Monoclinic Sr5MgSe6 from first principles

This crystal was built from Ca5MgS6 (C2/m) by replacing Ca by Sr, then replacing S by Se.

How was it computed?
r2SCAN: meta-GGA DFT (our DFT code), gave the structure
G0W0@r2SCAN: many-body GW (VASP), at the r2SCAN geometry
PBEsol: plane-wave DFT (our DFT code), relaxed for itself

Computing times, on virtual CPUs of a shared AMD EPYC server
Method | k-points | One run
r2SCAN (our DFT code) | 5×5×4 | 1.9 min on 1 CPU
PBEsol (our DFT code) | 5×5×4 | 79 s on 1 CPU
r2SCAN+D4 (our DFT code) | 5×5×4 | 60 s on 1 CPU
MVS (VASP) | 5×5×4 | not given
HSE06 (VASP) | 3×3×2 | not given
HISS (our DFT code) | 3×3×2 | 66 s on 2 CPUs
G0W0@r2SCAN (VASP) | 2×2×2 | not given
evGW@r2SCAN (VASP) | 2×2×2 | not given
One run is the wall time to compute the 12-atom cell from scratch, at fixed geometry with those k-points, plus any analysis of its bands, orbitals and charges, which differs between methods.

The G0W0@r2SCAN gap is rough, as its basis and k-mesh aren't fully converged.

Where are the atoms?
data_Sr5MgSe6
_symmetry_space_group_name_H-M 'C2/m'
_symmetry_Int_Tables_number 12
_cell_length_a 7.542
_cell_length_b 13.069
_cell_length_c 7.535
_cell_angle_alpha 90
_cell_angle_beta 109.51
_cell_angle_gamma 90
loop_
_atom_site_label
_atom_site_fract_x
_atom_site_fract_y
_atom_site_fract_z
Mg1 0 0.5 0.5
Se1 0.735 0 0.262
Se2 0.2616 0.1584 0.2599
Sr1 0 0 0
Sr2 0 0.3318 0
Sr3 0 0.1662 0.5

What does the calculation predict?
Property | Method and value
Band gap (eV) | r2SCAN gives 2.74, G0W0@r2SCAN gives 3.81, PBEsol gives 2.11
Formation energy (eV/atom) | r2SCAN gives −2.177, PBEsol gives −1.901
Volume per atom (Å³) | r2SCAN gives 29.17, PBEsol gives 28.19
Mean static permittivity | r2SCAN gives 16.0, PBEsol gives 15.3
Bulk modulus (GPa) | PBEsol gives 47

In r2SCAN the gap is indirect; the valence edge is mainly Se p; the conduction edge is mainly Sr d. evGW@r2SCAN tends to overestimate gaps. The self-consistent evGW@r2SCAN in the program VASP gives a band gap of 3.93 eV.

What is known of its stability?
At 0 K, r2SCAN finds no imaginary vibration at the zone centre.